Relaxed structures: CoNi2Cu

In CoNi2Cu, every Co atom was replaced by Mn, Ru or Rh. Each began in the structure of CoNi2Cu, and the atoms and the lattice relaxed within its symmetry.

RuNi2Cu (Cmmm), held on the lattice of CoNi2Cu, spin-polarized, relaxed in LDA (VASP):
{"group": "Cmmm", "cell": {"a": 4.897, "b": 6.888, "c": 2.43}, "sites": [["Cu", "2d", 0, 0, 0.5], ["Ni", "4e", 0.25, 0.25, 0], ["Ru", "2c", 0, 0.5, 0.5]]}
